Relaxed structures: RuAl2

In RuAl2, one Ru atom in 8 was replaced by Sr, Y or Lu. All runs used one cell of 24 atoms, in which the atoms and the lattice relaxed.

RuAl2 (Fddd), relaxed in r2SCAN+D3(BJ)-ATM (our DFT code):
{"group": "Fddd", "origin": 2, "cell": {"a": 4.693, "b": 7.953, "c": 8.76}, "sites": [["Al", "16f", 0.125, 0.2959, 0.125], ["Ru", "8b", 0.125, 0.125, 0.625]]}

RuAl2 (Fddd), relaxed in rev-vdW-DF2 (CP2K):
{"group": "Fddd", "origin": 2, "cell": {"a": 4.724, "b": 8.045, "c": 8.817}, "sites": [["Al", "16f", 0.125, 0.2958, 0.125], ["Ru", "8b", 0.125, 0.125, 0.625]]}

Sr substituting for Ru in RuAl2 (Fddd), 1 in 8, spin-polarized, relaxed in r2SCAN (our DFT code):
{"group": "I222", "cell": {"a": 8.221, "b": 8.957, "c": 9.643}, "sites": [["Al", "4e", 0.1542, 0.5, 0.5], ["Al", "4f", 0.173, 0.5, 0], ["Al", "8k", 0.0804, 0.2476, 0.6265], ["Al", "8k", 0.0835, 0.2675, 0.1345], ["Al", "8k", 0.1821, 0.0055, 0.2618], ["Ru", "2c", 0, 0, 0.5], ["Ru", "4j", 0, 0.5, 0.2557], ["Ru", "8k", 0.248, 0.2454, 0.8817], ["Sr", "2a", 0, 0, 0]]}

Sr substituting for Ru in RuAl2 (Fddd), 1 in 8, spin-polarized, relaxed in PBEsol (our DFT code):
{"group": "I222", "cell": {"a": 8.205, "b": 8.942, "c": 9.619}, "sites": [["Al", "4e", 0.1548, 0.5, 0.5], ["Al", "4f", 0.173, 0.5, 0], ["Al", "8k", 0.0804, 0.2477, 0.6263], ["Al", "8k", 0.0827, 0.2667, 0.1341], ["Al", "8k", 0.1814, 0.0055, 0.2612], ["Ru", "2c", 0, 0, 0.5], ["Ru", "4j", 0, 0.5, 0.2556], ["Ru", "8k", 0.2481, 0.2454, 0.8816], ["Sr", "2a", 0, 0, 0]]}

Sr substituting for Ru in RuAl2 (Fddd), 1 in 8, spin-polarized, relaxed in r2SCAN+D3(BJ)-ATM (our DFT code):
{"group": "I222", "cell": {"a": 8.186, "b": 8.932, "c": 9.611}, "sites": [["Al", "4e", 0.1544, 0.5, 0.5], ["Al", "4f", 0.1728, 0.5, 0], ["Al", "8k", 0.0806, 0.2478, 0.6265], ["Al", "8k", 0.0834, 0.2671, 0.1343], ["Al", "8k", 0.1814, 0.0054, 0.2617], ["Ru", "2c", 0, 0, 0.5], ["Ru", "4j", 0, 0.5, 0.2554], ["Ru", "8k", 0.248, 0.2455, 0.8815], ["Sr", "2a", 0, 0, 0]]}

Y substituting for Ru in RuAl2 (Fddd), 1 in 8, relaxed in r2SCAN (our DFT code):
{"group": "I222", "cell": {"a": 8.185, "b": 8.889, "c": 9.64}, "sites": [["Al", "4e", 0.1557, 0.5, 0.5], ["Al", "4f", 0.1741, 0.5, 0], ["Al", "8k", 0.0787, 0.2476, 0.6265], ["Al", "8k", 0.0849, 0.2643, 0.134], ["Al", "8k", 0.1779, 0.0066, 0.2586], ["Ru", "2c", 0, 0, 0.5], ["Ru", "4j", 0, 0.5, 0.2534], ["Ru", "8k", 0.2455, 0.2442, 0.8831], ["Y", "2a", 0, 0, 0]]}

Y substituting for Ru in RuAl2 (Fddd), 1 in 8, relaxed in PBEsol (our DFT code):
{"group": "I222", "cell": {"a": 8.172, "b": 8.875, "c": 9.618}, "sites": [["Al", "4e", 0.1562, 0.5, 0.5], ["Al", "4f", 0.1741, 0.5, 0], ["Al", "8k", 0.0787, 0.2476, 0.6263], ["Al", "8k", 0.0842, 0.2638, 0.1336], ["Al", "8k", 0.1776, 0.0066, 0.2582], ["Ru", "2c", 0, 0, 0.5], ["Ru", "4j", 0, 0.5, 0.2533], ["Ru", "8k", 0.2455, 0.244, 0.8829], ["Y", "2a", 0, 0, 0]]}

Y substituting for Ru in RuAl2 (Fddd), 1 in 8, relaxed in r2SCAN+D3(BJ)-ATM (our DFT code):
{"group": "I222", "cell": {"a": 8.153, "b": 8.867, "c": 9.606}, "sites": [["Al", "4e", 0.1558, 0.5, 0.5], ["Al", "4f", 0.1738, 0.5, 0], ["Al", "8k", 0.0788, 0.2477, 0.6266], ["Al", "8k", 0.0849, 0.2641, 0.1338], ["Al", "8k", 0.1776, 0.0065, 0.2586], ["Ru", "2c", 0, 0, 0.5], ["Ru", "4j", 0, 0.5, 0.2532], ["Ru", "8k", 0.2454, 0.2443, 0.8829], ["Y", "2a", 0, 0, 0]]}

Lu substituting for Ru in RuAl2 (Fddd), 1 in 8, relaxed in r2SCAN (our DFT code):
{"group": "I222", "cell": {"a": 8.151, "b": 8.864, "c": 9.61}, "sites": [["Al", "4e", 0.1576, 0.5, 0.5], ["Al", "4f", 0.1739, 0.5, 0], ["Al", "8k", 0.0784, 0.2479, 0.6265], ["Al", "8k", 0.0841, 0.2623, 0.1326], ["Al", "8k", 0.1763, 0.0063, 0.2572], ["Lu", "2a", 0, 0, 0], ["Ru", "2c", 0, 0, 0.5], ["Ru", "4j", 0, 0.5, 0.2525], ["Ru", "8k", 0.2452, 0.2442, 0.8829]]}

Lu substituting for Ru in RuAl2 (Fddd), 1 in 8, relaxed in PBEsol (our DFT code):
{"group": "I222", "cell": {"a": 8.141, "b": 8.851, "c": 9.592}, "sites": [["Al", "4e", 0.1579, 0.5, 0.5], ["Al", "4f", 0.174, 0.5, 0], ["Al", "8k", 0.0784, 0.2478, 0.6264], ["Al", "8k", 0.0836, 0.2619, 0.1323], ["Al", "8k", 0.1762, 0.0063, 0.2569], ["Lu", "2a", 0, 0, 0], ["Ru", "2c", 0, 0, 0.5], ["Ru", "4j", 0, 0.5, 0.2525], ["Ru", "8k", 0.2452, 0.2439, 0.8827]]}

Lu substituting for Ru in RuAl2 (Fddd), 1 in 8, relaxed in r2SCAN+D3(BJ)-ATM (our DFT code):
{"group": "I222", "cell": {"a": 8.12, "b": 8.841, "c": 9.58}, "sites": [["Al", "4e", 0.1576, 0.5, 0.5], ["Al", "4f", 0.1737, 0.5, 0], ["Al", "8k", 0.0785, 0.2479, 0.6265], ["Al", "8k", 0.0841, 0.2621, 0.1325], ["Al", "8k", 0.176, 0.0061, 0.2571], ["Lu", "2a", 0, 0, 0], ["Ru", "2c", 0, 0, 0.5], ["Ru", "4j", 0, 0.5, 0.2524], ["Ru", "8k", 0.2453, 0.2443, 0.8828]]}

Lu substituting for Ru in RuAl2 (Fddd), 1 in 8, relaxed in rev-vdW-DF2 (CP2K):
{"group": "I222", "cell": {"a": 8.221, "b": 8.895, "c": 9.649}, "sites": [["Al", "4e", 0.1575, 0.5, 0.5], ["Al", "4f", 0.1738, 0.5, 0], ["Al", "8k", 0.0784, 0.2477, 0.6265], ["Al", "8k", 0.0842, 0.2619, 0.1325], ["Al", "8k", 0.1762, 0.0067, 0.2569], ["Lu", "2a", 0, 0, 0], ["Ru", "2c", 0, 0, 0.5], ["Ru", "4j", 0, 0.5, 0.2528], ["Ru", "8k", 0.2447, 0.2437, 0.8832]]}
